Crystal record: Rb2SSe2 (Cmc21)

This crystal was derived from Rb2TeSe2 (Cmc21) by replacing Te by S.

The geometry is from r2SCAN (VASP, 450 eV cutoff) under symmetry constraints. Values from the hybrid HSE06 (VASP), PBEsol (GPAW) and the machine-learned potential PET-OMat-S follow a separate relaxation.

Computing times, on virtual CPUs of a shared AMD EPYC server
Method | k-points | One run
r2SCAN (VASP) | 4×4×3 | not given
PBEsol (GPAW) | 4×4×3 | 77 s on 2 CPUs
MS2 (GPAW) | 4×4×3 | 2.1 min on 4 CPUs
DSH (VASP) | 2×2×2 | not given
HSE06 (VASP) | 3×3×2 | not given
PET-OMat-S | n/a | under 1 s on 1 CPU
One run is the wall time to compute the 10-atom cell from scratch, at fixed geometry with those k-points, plus any analysis of its bands, orbitals and charges, which differs between methods. One run of DSH (VASP) leaves out the run for its permittivity. Semilocal runs correct the energies, forces and stresses of HSE06 (VASP) for a coarse k-mesh, and a single run's time leaves them out.

The formation energy's elemental references include the S8 molecule. The HSE06 k-mesh is coarse, which can put its gap about 0.05 eV off.

The crystal is orthorhombic (Cmc21). Its primitive cell in fractional coordinates:
a, b, c = 6.795, 6.795, 7.852 Å; α, β, γ = 90°, 90°, 110.5°
Se 0.111 0.4201 0.8286
Se 0.889 0.5799 0.3286
Se 0.5799 0.889 0.8286
Se 0.4201 0.111 0.3286
Rb 0.9077 0.0923 0.4677
Rb 0.0923 0.9077 0.9677
Rb 0.6035 0.3965 0.7178
Rb 0.3965 0.6035 0.2178
S 0.6919 0.3081 0.1687
S 0.3081 0.6919 0.6687

Property | r2SCAN | HSE06 | PBEsol | PET-OMat-S
Band gap (eV) | 1.20 | 1.99 | 0.80 | n/a
Formation energy (eV/atom) | −0.937 | −0.855 | −0.780 | −0.778
Volume per atom (Å³) | 33.95 | 34.93 | 31.86 | 35.51
Bulk modulus (GPa) | 14 | n/a | 14 | 11
Harmonic-mean electron mass (m_e) | 0.548 | n/a | 0.476 | n/a
Harmonic-mean hole mass (m_e) | 2.82 | n/a | 2.13 | n/a
Shear modulus (GPa) | 8 | n/a | 8 | 6

In r2SCAN the gap is indirect; the valence edge is mainly Se p and S p; the conduction edge is mainly Se p and S p. The hybrid DSH in the program VASP disagrees on the band gap, giving 2.72 eV.

At 0 K, PBEsol finds no imaginary vibration at the zone centre.